Relaxed structures: Ru3Rh2Co7

The amount of Ag in Ru3Rh2Co7 was varied, by putting it in place of one Ru atom (site 1 of 3) in cells of 36 and 24 atoms. In each cell the atoms and the lattice relaxed.

Ag substituting for Ru (site 1 of 3) in Ru3Rh2Co7 (P3m1), 11.1% Ag, spin-polarized, relaxed in PBEsol:
{"group": "P31m", "cell": {"a": 4.512, "c": 24.425}, "sites": [["Ag", "1a", 0, 0, 0.2091], ["Co", "1a", 0, 0, 0.5433], ["Co", "1a", 0, 0, 0.8754], ["Co", "2b", "1/3", "2/3", 0.5428], ["Co", "2b", "1/3", "2/3", 0.8757], ["Co", "3c", 0, 0.3319, 0.465], ["Co", "3c", 0, 0.3321, 0.9532], ["Co", "3c", 0, 0.3336, 0.6214], ["Co", "3c", 0, 0.3454, 0.1231], ["Co", "3c", 0, 0.3457, 0.2951], ["Rh", "1a", 0, 0, 0.0393], ["Rh", "1a", 0, 0, 0.3788], ["Rh", "2b", "1/3", "2/3", 0.038], ["Rh", "2b", "1/3", "2/3", 0.3801], ["Ru", "1a", 0, 0, 0.7049], ["Ru", "2b", "1/3", "2/3", 0.209], ["Ru", "2b", "1/3", "2/3", 0.7048], ["Ru", "3c", 0, 0.3334, 0.7916]]}

Ag substituting for Ru (site 1 of 3) in Ru3Rh2Co7 (P3m1), 11.1% Ag, spin-polarized, relaxed in HSE06 (doubtful):
{"group": "P31m", "cell": {"a": 4.689, "c": 24.737}, "sites": [["Ag", "1a", 0, 0, 0.2091], ["Co", "1a", 0, 0, 0.5409], ["Co", "1a", 0, 0, 0.8764], ["Co", "2b", "1/3", "2/3", 0.5423], ["Co", "2b", "1/3", "2/3", 0.8759], ["Co", "3c", 0, 0.3301, 0.6229], ["Co", "3c", 0, 0.3306, 0.9538], ["Co", "3c", 0, 0.3314, 0.4647], ["Co", "3c", 0, 0.347, 0.2955], ["Co", "3c", 0, 0.3486, 0.123], ["Rh", "1a", 0, 0, 0.0421], ["Rh", "1a", 0, 0, 0.3766], ["Rh", "2b", "1/3", "2/3", 0.0381], ["Rh", "2b", "1/3", "2/3", 0.3804], ["Ru", "1a", 0, 0, 0.7066], ["Ru", "2b", "1/3", "2/3", 0.2092], ["Ru", "2b", "1/3", "2/3", 0.7064], ["Ru", "3c", 0, 0.3334, 0.7879]]}

Ag substituting for Ru (site 1 of 3) in Ru3Rh2Co7 (P3m1), 16.7% Ag, spin-polarized, relaxed in PBEsol:
24
Lattice="2.606 0 0 -1.303 2.2569 0 0 0 48.9508" pbc="T T T"
Rh 0 1.505 0.788
Co 1.303 0.752 2.836
Ag 0 1.505 5.117
Co 1.303 0.752 7.399
Rh 0 1.505 9.445
Co 1.303 0.752 11.538
Co 0 1.505 13.44
Co 1.303 0.752 15.352
Ru 0 1.505 17.392
Ru 1.303 0.752 19.506
Co 0 1.505 21.555
Co 1.303 0.752 23.447
Rh 0 1.505 25.525
Co 1.303 0.752 27.598
Ru 0 1.505 29.593
Co 1.303 0.752 31.589
Rh 0 1.505 33.66
Co 1.303 0.752 35.739
Co 0 1.505 37.638
Co 1.303 0.752 39.553
Ru 0 1.505 41.591
Ru 1.303 0.752 43.705
Co 0 1.505 45.754
Co 1.303 0.752 47.649
